Crystal record: Y2Ir4RhB4 (Fmmm)

The starting structure is a calculated one from the Open Quantum Materials Database.

Method
The geometry is from r2SCAN (our DFT code, 500 eV cutoff) under symmetry constraints. Values from PBEsol (our DFT code), the machine-learned potential SevenNet-0 and the hybrid HSE06 (our DFT code) follow a separate relaxation.

Computing times, on virtual CPUs of a shared AMD EPYC server
Method | k-points | One run
r2SCAN (our DFT code) | 7×7×7 | 64 s on 1 CPU
r2SCAN (VASP) | 7×7×7 | not given
PBEsol (our DFT code) | 7×7×7 | 46 s on 1 CPU
r2SCAN-L (VASP) | 7×7×7 | not given
TPSS (VASP) | 7×7×7 | not given
HSE06 (our DFT code) | 7×7×7 | 44 s on 8 CPUs
SevenNet-0 | n/a | under 1 s on 1 CPU
PBEsol+DMFT (w2dynamics) | 8×8×8 | not given
One run is the wall time to compute the 11-atom cell from scratch, at fixed geometry with those k-points, plus any analysis of its bands, orbitals and charges, which differs between methods. DMFT's k-points and times are for primitive cells, which can have fewer atoms, and one run covers its bands and all the iterations of its loop.

HSE06 tends to make a metal's bands too wide and its moments too large, so a GGA is often nearer to measurement. The density of states is a broadened average over interpolated bands, and can be 20% or more from the value at the Fermi level itself. A review of the runs doubts the density of states, as the average over energy may be far from the value at the Fermi level itself, and can even change the other way.

Properties
Property | r2SCAN | PBEsol | SevenNet-0 | HSE06
Formation energy (eV/atom) | −0.820 | −0.751 | −0.734 | −0.910
Bulk modulus (GPa) | n/a | 223 | 208 | n/a
Density of states within 0.4 eV of E_F (states/eV per atom) | 0.25 | 0.27 | n/a | 0.21
Shear modulus (GPa) | n/a | 117 | 54 | n/a

Stability
At 0 K, PBEsol finds no imaginary vibration at the zone centre.

Structure
data_Y2Ir4RhB4
_symmetry_space_group_name_H-M 'Fmmm'
_symmetry_Int_Tables_number 69
_cell_length_a 5.484
_cell_length_b 9.685
_cell_length_c 11.353
_cell_angle_alpha 90
_cell_angle_beta 90
_cell_angle_gamma 90
loop_
_atom_site_label
_atom_site_fract_x
_atom_site_fract_y
_atom_site_fract_z
B1 0 0.1564 0.1326
Y1 0 0 0.3597
Rh1 0 0 0
Ir1 0.25 0.25 0
Ir2 0.25 0.25 0.25